Relaxed structures: Cu3Al

One point defect at a time was put into Cu3Al: Cu vacancy (next to 5 Al and 7 Cu); Cu vacancy (next to 1 Al and 11 Cu). The perfect cell has 32 atoms. Its lattice was held, and the atoms relaxed.

A neutral Cu vacancy (next to 5 Al and 7 Cu) in Cu3Al (P21/m), 32-atom cell, relaxed in PBEsol:
31
Lattice="-4.2506 5.4577 0.1669 -4.2506 -5.4577 0.1669 2.5162 0 8.2796" pbc="T T T"
Cu -1.682 -0.558 1.099
Cu -1.682 2.047 1.123
Al -3.66 -4.752 1.332
Al -3.66 -2.07 1.332
Cu -5.932 -0.806 1.265
Al -3.914 0.701 1.308
Al -3.914 3.393 1.308
Cu -1.26 -2.054 3.155
Cu -1.213 0.687 3.217
Cu -3.339 -0.663 3.314
Cu -5.511 0.689 3.322
Cu -3.347 2.047 3.297
Cu -3.339 4.756 3.314
Cu -3.356 -3.411 3.367
Cu -5.463 -2.052 3.384
Cu -0.562 -0.676 5.236
Cu -2.694 -4.781 5.306
Cu -2.694 -2.041 5.306
Cu -2.709 0.677 5.292
Cu -0.571 2.047 5.255
Cu -2.709 3.416 5.292
Cu -4.813 -0.688 5.403
Cu -4.815 2.047 5.386
Al -2.106 -3.411 7.325
Cu 0.019 -2.042 7.345
Al -2.127 -0.682 7.312
Cu 0.009 0.701 7.336
Al -2.146 2.047 7.284
Al -2.127 4.775 7.312
Cu -4.242 -2.065 7.503
Cu -4.232 0.678 7.512

A neutral Cu vacancy (next to 1 Al and 11 Cu) in Cu3Al (P21/m), 32-atom cell, relaxed in PBEsol:
31
Lattice="-4.2506 5.4577 0.1669 -4.2506 -5.4577 0.1669 2.5162 0 8.2796" pbc="T T T"
Cu -1.735 -0.678 1.103
Cu -1.735 2.042 1.103
Al -3.846 -4.775 1.316
Al -3.846 -2.051 1.338
Cu -5.974 -0.674 1.31
Al -3.869 0.682 1.327
Cu -5.974 2.039 1.31
Al -3.846 3.416 1.338
Cu -1.169 -2.004 3.208
Cu -1.175 0.682 3.213
Cu -3.218 -3.451 3.314
Cu -3.322 -0.66 3.317
Cu -3.322 2.024 3.317
Cu -3.218 4.815 3.314
Cu -5.419 -2.089 3.374
Cu -0.512 -0.682 5.239
Cu -0.512 2.046 5.239
Cu -2.677 -4.775 5.3
Cu -2.673 -2.033 5.272
Cu -2.672 0.682 5.291
Cu -2.673 3.398 5.272
Cu -4.804 -0.667 5.375
Cu -4.804 2.032 5.375
Al -2.171 -3.407 7.285
Cu -0.036 -2.048 7.345
Al -2.168 -0.685 7.297
Al -2.168 2.05 7.297
Al -2.171 4.771 7.285
Cu -0.046 0.682 7.354
Cu -4.286 -2.045 7.512
Cu -4.283 0.682 7.503
